Relaxed structures: TiTa3Nb2C3

In TiTa3Nb2C3, one Ta atom in 12 (site 1 of 3) was replaced by Mo or W. All runs used one cell of 36 atoms, in which the atoms and the lattice relaxed.

TiTa3Nb2C3 (P3m1), relaxed in HSE06:
{"group": "P3m1", "cell": {"a": 3.095, "c": 14.817}, "sites": [["C", "1a", 0, 0, 0.3355], ["C", "1a", 0, 0, 0.6646], ["C", "1a", 0, 0, 0.9983], ["Nb", "1b", "1/3", "2/3", 0.2512], ["Nb", "1c", "2/3", "1/3", 0.0829], ["Ta", "1b", "1/3", "2/3", 0.9143], ["Ta", "1c", "2/3", "1/3", 0.4197], ["Ta", "1c", "2/3", "1/3", 0.7487], ["Ti", "1b", "1/3", "2/3", 0.5846]]}

TiTa3Nb2C3 (P3m1), relaxed in HSE12:
{"group": "P3m1", "cell": {"a": 3.091, "c": 14.808}, "sites": [["C", "1a", 0, 0, 0.3355], ["C", "1a", 0, 0, 0.6644], ["C", "1a", 0, 0, 0.9984], ["Nb", "1b", "1/3", "2/3", 0.2513], ["Nb", "1c", "2/3", "1/3", 0.0829], ["Ta", "1b", "1/3", "2/3", 0.9143], ["Ta", "1c", "2/3", "1/3", 0.4198], ["Ta", "1c", "2/3", "1/3", 0.7488], ["Ti", "1b", "1/3", "2/3", 0.5846]]}

Mo substituting for Ta (site 1 of 3) in TiTa3Nb2C3 (P3m1), 1 in 12, relaxed in r2SCAN:
{"group": "P3m1", "cell": {"a": 6.204, "c": 14.815}, "sites": [["C", "1c", "2/3", "1/3", 0.3365], ["C", "1c", "2/3", "1/3", 0.6657], ["C", "1c", "2/3", "1/3", 0.9966], ["C", "3d", 0.1659, 0.3318, 0.6658], ["C", "3d", 0.1666, 0.3333, 0.997], ["C", "3d", 0.1666, 0.3333, 0.3364], ["Mo", "1a", 0, 0, 0.747], ["Nb", "1a", 0, 0, 0.0825], ["Nb", "1b", "1/3", "2/3", 0.251], ["Nb", "3d", 0.3332, 0.1666, 0.2509], ["Nb", "3d", 0.5002, 0.0005, 0.0827], ["Ta", "1a", 0, 0, 0.4207], ["Ta", "1b", "1/3", "2/3", 0.9142], ["Ta", "3d", 0.0006, 0.5003, 0.7493], ["Ta", "3d", 0.3329, 0.1665, 0.9126], ["Ta", "3d", 0.5, 0, 0.4205], ["Ti", "1b", "1/3", "2/3", 0.5853], ["Ti", "3d", 0.332, 0.166, 0.5848]]}

Mo substituting for Ta (site 1 of 3) in TiTa3Nb2C3 (P3m1), 1 in 12, relaxed in PBEsol:
{"group": "P3m1", "cell": {"a": 6.166, "c": 14.721}, "sites": [["C", "1c", "2/3", "1/3", 0.3362], ["C", "1c", "2/3", "1/3", 0.665], ["C", "1c", "2/3", "1/3", 0.9972], ["C", "3d", 0.1657, 0.3313, 0.6653], ["C", "3d", 0.1666, 0.3332, 0.9976], ["C", "3d", 0.1666, 0.3333, 0.3362], ["Mo", "1a", 0, 0, 0.7461], ["Nb", "1a", 0, 0, 0.0827], ["Nb", "1b", "1/3", "2/3", 0.2512], ["Nb", "3d", 0.3332, 0.1666, 0.2511], ["Nb", "3d", 0.5003, 0.0005, 0.0827], ["Ta", "1a", 0, 0, 0.4205], ["Ta", "1b", "1/3", "2/3", 0.9145], ["Ta", "3d", 0.0001, 0.5, 0.4204], ["Ta", "3d", 0.0007, 0.5004, 0.7491], ["Ta", "3d", 0.3327, 0.1663, 0.9129], ["Ti", "1b", "1/3", "2/3", 0.5854], ["Ti", "3d", 0.3328, 0.1664, 0.585]]}

Mo substituting for Ta (site 1 of 3) in TiTa3Nb2C3 (P3m1), 1 in 12, relaxed in r2SCAN+D3(BJ)-ATM:
{"group": "P3m1", "cell": {"a": 6.189, "c": 14.779}, "sites": [["C", "1c", "2/3", "1/3", 0.3365], ["C", "1c", "2/3", "1/3", 0.6655], ["C", "1c", "2/3", "1/3", 0.9967], ["C", "3d", 0.1659, 0.3318, 0.6657], ["C", "3d", 0.1666, 0.3332, 0.9971], ["C", "3d", 0.1666, 0.3333, 0.3364], ["Mo", "1a", 0, 0, 0.7471], ["Nb", "1a", 0, 0, 0.0827], ["Nb", "1b", "1/3", "2/3", 0.2509], ["Nb", "3d", 0.3332, 0.1666, 0.2508], ["Nb", "3d", 0.5002, 0.0005, 0.0829], ["Ta", "1a", 0, 0, 0.4209], ["Ta", "1b", "1/3", "2/3", 0.9141], ["Ta", "3d", 0.0006, 0.5003, 0.7494], ["Ta", "3d", 0.3329, 0.1664, 0.9125], ["Ta", "3d", 0.5, 0, 0.4208], ["Ti", "1b", "1/3", "2/3", 0.5851], ["Ti", "3d", 0.3321, 0.1661, 0.5847]]}

Mo substituting for Ta (site 1 of 3) in TiTa3Nb2C3 (P3m1), 1 in 12, relaxed in HSE06:
{"group": "P3m1", "cell": {"a": 6.18, "c": 14.779}, "sites": [["C", "1c", "2/3", "1/3", 0.3359], ["C", "1c", "2/3", "1/3", 0.665], ["C", "1c", "2/3", "1/3", 0.9973], ["C", "3d", 0.1656, 0.3313, 0.6654], ["C", "3d", 0.1666, 0.3332, 0.3357], ["C", "3d", 0.1667, 0.3333, 0.9978], ["Mo", "1a", 0, 0, 0.7469], ["Nb", "1a", 0, 0, 0.0823], ["Nb", "1b", "1/3", "2/3", 0.2514], ["Nb", "3d", 0.3332, 0.1666, 0.2511], ["Nb", "3d", 0.5002, 0.0005, 0.0826], ["Ta", "1a", 0, 0, 0.4201], ["Ta", "1b", "1/3", "2/3", 0.9149], ["Ta", "3d", 0.0003, 0.5001, 0.7492], ["Ta", "3d", 0.3329, 0.1665, 0.9131], ["Ta", "3d", 0.5001, 0.0002, 0.4202], ["Ti", "1b", "1/3", "2/3", 0.5863], ["Ti", "3d", 0.3309, 0.1654, 0.5848]]}

Mo substituting for Ta (site 1 of 3) in TiTa3Nb2C3 (P3m1), 1 in 12, relaxed in HSE12:
{"group": "P3m1", "cell": {"a": 6.173, "c": 14.767}, "sites": [["C", "1c", "2/3", "1/3", 0.336], ["C", "1c", "2/3", "1/3", 0.6649], ["C", "1c", "2/3", "1/3", 0.9974], ["C", "3d", 0.1657, 0.3314, 0.6653], ["C", "3d", 0.1665, 0.3331, 0.3357], ["C", "3d", 0.1667, 0.3334, 0.9979], ["Mo", "1a", 0, 0, 0.7471], ["Nb", "1a", 0, 0, 0.0823], ["Nb", "1b", "1/3", "2/3", 0.2515], ["Nb", "3d", 0.3332, 0.1666, 0.2511], ["Nb", "3d", 0.5002, 0.0005, 0.0826], ["Ta", "1a", 0, 0, 0.4199], ["Ta", "1b", "1/3", "2/3", 0.915], ["Ta", "3d", 0.0001, 0.5, 0.7492], ["Ta", "3d", 0.333, 0.1665, 0.9131], ["Ta", "3d", 0.5001, 0.0002, 0.4203], ["Ti", "1b", "1/3", "2/3", 0.5867], ["Ti", "3d", 0.3305, 0.1652, 0.5846]]}

W substituting for Ta (site 1 of 3) in TiTa3Nb2C3 (P3m1), 1 in 12, relaxed in r2SCAN:
{"group": "P3m1", "cell": {"a": 6.202, "c": 14.812}, "sites": [["C", "1c", "2/3", "1/3", 0.3365], ["C", "1c", "2/3", "1/3", 0.6655], ["C", "1c", "2/3", "1/3", 0.9966], ["C", "3d", 0.165, 0.33, 0.6662], ["C", "3d", 0.1665, 0.3331, 0.9969], ["C", "3d", 0.1667, 0.3333, 0.3364], ["Nb", "1a", 0, 0, 0.0825], ["Nb", "1b", "1/3", "2/3", 0.251], ["Nb", "3d", 0.3333, 0.1666, 0.2509], ["Nb", "3d", 0.5003, 0.0006, 0.0826], ["Ta", "1a", 0, 0, 0.4206], ["Ta", "1b", "1/3", "2/3", 0.9143], ["Ta", "3d", 0.0001, 0.5, 0.4206], ["Ta", "3d", 0.0001, 0.5001, 0.7494], ["Ta", "3d", 0.3327, 0.1663, 0.9124], ["Ti", "1b", "1/3", "2/3", 0.5858], ["Ti", "3d", 0.3326, 0.1663, 0.5846], ["W", "1a", 0, 0, 0.7471]]}

W substituting for Ta (site 1 of 3) in TiTa3Nb2C3 (P3m1), 1 in 12, relaxed in PBEsol:
{"group": "P3m1", "cell": {"a": 6.165, "c": 14.718}, "sites": [["C", "1c", "2/3", "1/3", 0.3362], ["C", "1c", "2/3", "1/3", 0.6649], ["C", "1c", "2/3", "1/3", 0.9971], ["C", "3d", 0.165, 0.33, 0.6655], ["C", "3d", 0.1665, 0.333, 0.9975], ["C", "3d", 0.1667, 0.3333, 0.3362], ["Nb", "1a", 0, 0, 0.0827], ["Nb", "1b", "1/3", "2/3", 0.2511], ["Nb", "3d", 0.3333, 0.1667, 0.2511], ["Nb", "3d", 0.5003, 0.0006, 0.0827], ["Ta", "1a", 0, 0, 0.4205], ["Ta", "1b", "1/3", "2/3", 0.9146], ["Ta", "3d", 0.0001, 0.5001, 0.4205], ["Ta", "3d", 0.0003, 0.5001, 0.7492], ["Ta", "3d", 0.3325, 0.1663, 0.9128], ["Ti", "1b", "1/3", "2/3", 0.5858], ["Ti", "3d", 0.3331, 0.1665, 0.5847], ["W", "1a", 0, 0, 0.7466]]}

W substituting for Ta (site 1 of 3) in TiTa3Nb2C3 (P3m1), 1 in 12, relaxed in r2SCAN+D3(BJ)-ATM:
{"group": "P3m1", "cell": {"a": 6.187, "c": 14.776}, "sites": [["C", "1c", "2/3", "1/3", 0.3365], ["C", "1c", "2/3", "1/3", 0.6654], ["C", "1c", "2/3", "1/3", 0.9967], ["C", "3d", 0.165, 0.33, 0.666], ["C", "3d", 0.1665, 0.333, 0.997], ["C", "3d", 0.1667, 0.3333, 0.3364], ["Nb", "1a", 0, 0, 0.0827], ["Nb", "1b", "1/3", "2/3", 0.2508], ["Nb", "3d", 0.3333, 0.1666, 0.2508], ["Nb", "3d", 0.5003, 0.0006, 0.0828], ["Ta", "1a", 0, 0, 0.4208], ["Ta", "1b", "1/3", "2/3", 0.9142], ["Ta", "3d", 0.0001, 0.5, 0.4209], ["Ta", "3d", 0.0002, 0.5001, 0.7495], ["Ta", "3d", 0.3326, 0.1663, 0.9123], ["Ti", "1b", "1/3", "2/3", 0.5856], ["Ti", "3d", 0.3326, 0.1663, 0.5844], ["W", "1a", 0, 0, 0.7472]]}

W substituting for Ta (site 1 of 3) in TiTa3Nb2C3 (P3m1), 1 in 12, relaxed in HSE06:
{"group": "P3m1", "cell": {"a": 6.179, "c": 14.776}, "sites": [["C", "1c", "2/3", "1/3", 0.3359], ["C", "1c", "2/3", "1/3", 0.6648], ["C", "1c", "2/3", "1/3", 0.9974], ["C", "3d", 0.165, 0.33, 0.6656], ["C", "3d", 0.1666, 0.3331, 0.9978], ["C", "3d", 0.1666, 0.3332, 0.3357], ["Nb", "1a", 0, 0, 0.0824], ["Nb", "1b", "1/3", "2/3", 0.2513], ["Nb", "3d", 0.3333, 0.1666, 0.2511], ["Nb", "3d", 0.5003, 0.0005, 0.0826], ["Ta", "1a", 0, 0, 0.42], ["Ta", "1b", "1/3", "2/3", 0.9149], ["Ta", "3d", 0.3327, 0.1664, 0.913], ["Ta", "3d", 0.5, 0.0001, 0.4203], ["Ta", "3d", 0.5001, 0.0001, 0.7493], ["Ti", "1b", "1/3", "2/3", 0.5866], ["Ti", "3d", 0.3316, 0.1658, 0.5846], ["W", "1a", 0, 0, 0.7472]]}

W substituting for Ta (site 1 of 3) in TiTa3Nb2C3 (P3m1), 1 in 12, relaxed in HSE12:
{"group": "P3m1", "cell": {"a": 6.172, "c": 14.765}, "sites": [["C", "1c", "2/3", "1/3", 0.3359], ["C", "1c", "2/3", "1/3", 0.6648], ["C", "1c", "2/3", "1/3", 0.9974], ["C", "3d", 0.1651, 0.3302, 0.6654], ["C", "3d", 0.1666, 0.3331, 0.3357], ["C", "3d", 0.1666, 0.3332, 0.9978], ["Nb", "1a", 0, 0, 0.0824], ["Nb", "1b", "1/3", "2/3", 0.2514], ["Nb", "3d", 0.3333, 0.1667, 0.2511], ["Nb", "3d", 0.5002, 0.0005, 0.0826], ["Ta", "1a", 0, 0, 0.4198], ["Ta", "1b", "1/3", "2/3", 0.915], ["Ta", "3d", 0.3328, 0.1664, 0.913], ["Ta", "3d", 0.5, 0.0001, 0.4204], ["Ta", "3d", 0.5001, 0.0002, 0.7493], ["Ti", "1b", "1/3", "2/3", 0.5869], ["Ti", "3d", 0.3313, 0.1656, 0.5844], ["W", "1a", 0, 0, 0.7473]]}
